Crystal record: HfTaWC (P-6m2)

This crystal was derived from HfTiWC (P-6m2; itself made from Nb2AlC by substitution) by replacing Ti by Ta.

How was it computed?
Structure relaxed by r2SCAN in the program VASP. Relaxed separately: PBEsol (GPAW), the machine-learned potential MACE-MPA-0 and PW91 (VASP).

Computing times, on virtual CPUs of a shared server
Method | k-points | One run
r2SCAN (VASP) | 13×13×3 | not given
r2SCAN (GPAW) | 13×13×3 | 2.5 min on 8 CPUs
PBEsol (GPAW) | 13×13×3 | 3.3 min on 2 CPUs
PW91 (VASP) | 13×13×3 | not given
LAK (VASP) | 13×13×3 | not given
MACE-MPA-0 | n/a | 1 s on 1 CPU
One run is the wall time to compute the 8-atom cell from scratch, at fixed geometry with those k-points, plus any analysis of its bands, orbitals and charges, which differs between methods.

A machine-learned potential finds that this structure, once disturbed, distorts and gains at least 38 meV per atom. The density of states is a broadened average over interpolated bands, and can be 20% or more from the value at the Fermi level itself. The formation energy's elemental references include diamond-cubic C.

Where are the atoms?
The crystal is hexagonal (P-6m2). Its primitive cell in POSCAR format:
HfTaWC
1.0
3.0623 0 0
-1.5311 2.652 0
0 0 15.0134
C Ta Hf W
2 2 2 2
Direct
0 0 0.7615
0 0 0.2385
0.3333 0.6667 0.5
0.6667 0.3333 0
0.6667 0.3333 0.3303
0.6667 0.3333 0.6697
0.3333 0.6667 0.8402
0.3333 0.6667 0.1598

What does the calculation predict?
Method | Formation energy (eV/atom) | Volume per atom (Å³) | Density of states at E_F (states/eV per atom)
r2SCAN | −0.223 | 15.24 | 0.78
PBEsol | −0.193 | 15.00 | 0.87
MACE-MPA-0 | −0.245 | 15.12 | n/a
PW91 | −0.198 | 15.43 | 0.89

It has no band gap in r2SCAN, and the states at the Fermi level are mainly Ta d and W d.

What is known of its stability?
At 0 K, MACE-MPA-0 finds it unstable against strain.